Relaxed structures: GeSi2

In GeSi2, one Si atom in 16 (next to 4 Si) was replaced by Mg, Al or As. All runs used one cell of 24 atoms, in which the atoms and the lattice relaxed.

Mg substituting for Si (next to 4 Si) in GeSi2 (P3m1), 1 in 16, relaxed in PBEsol (VASP):
{"group": "P3m1", "cell": {"a": 7.811, "c": 9.689}, "sites": [["Ge", "1b", "1/3", "2/3", 0.9269], ["Ge", "1c", "2/3", "1/3", 0.574], ["Ge", "3d", 0.1676, 0.3351, 0.5883], ["Ge", "3d", 0.3388, 0.1694, 0.9126], ["Mg", "1a", 0, 0, 0.2546], ["Si", "1a", 0, 0, 0.5148], ["Si", "1b", "1/3", "2/3", 0.1728], ["Si", "1c", "2/3", "1/3", 0.8193], ["Si", "3d", 0.0014, 0.5007, 0.2527], ["Si", "3d", 0.002, 0.501, 0.4972], ["Si", "3d", 0.1693, 0.3387, 0.8365], ["Si", "3d", 0.3588, 0.1794, 0.1585]]}

Al substituting for Si (next to 4 Si) in GeSi2 (P3m1), 1 in 16, relaxed in PBEsol (VASP):
{"group": "P3m1", "cell": {"a": 7.806, "c": 9.585}, "sites": [["Al", "1a", 0, 0, 0.2515], ["Ge", "1b", "1/3", "2/3", 0.9231], ["Ge", "1c", "2/3", "1/3", 0.5775], ["Ge", "3d", 0.1671, 0.3342, 0.585], ["Ge", "3d", 0.3364, 0.1682, 0.9173], ["Si", "1a", 0, 0, 0.5034], ["Si", "1b", "1/3", "2/3", 0.1726], ["Si", "1c", "2/3", "1/3", 0.826], ["Si", "3d", 0.0011, 0.5006, 0.4954], ["Si", "3d", 0.1679, 0.3357, 0.8348], ["Si", "3d", 0.34, 0.17, 0.1668], ["Si", "3d", 0.5008, 0.0015, 0.2493]]}

As substituting for Si (next to 4 Si) in GeSi2 (P3m1), 1 in 16, spin-polarized, relaxed in PBEsol (VASP):
{"group": "P3m1", "cell": {"a": 7.817, "c": 9.466}, "sites": [["As", "1a", 0, 0, 0.247], ["Ge", "1b", "1/3", "2/3", 0.9165], ["Ge", "1c", "2/3", "1/3", 0.582], ["Ge", "3d", 0.1673, 0.3345, 0.5807], ["Ge", "3d", 0.3331, 0.1666, 0.9169], ["Si", "1a", 0, 0, 0.5014], ["Si", "1b", "1/3", "2/3", 0.1699], ["Si", "1c", "2/3", "1/3", 0.835], ["Si", "3d", 0.0025, 0.5013, 0.2509], ["Si", "3d", 0.1666, 0.3331, 0.8338], ["Si", "3d", 0.3457, 0.1729, 0.1694], ["Si", "3d", 0.5005, 0.001, 0.4978]]}
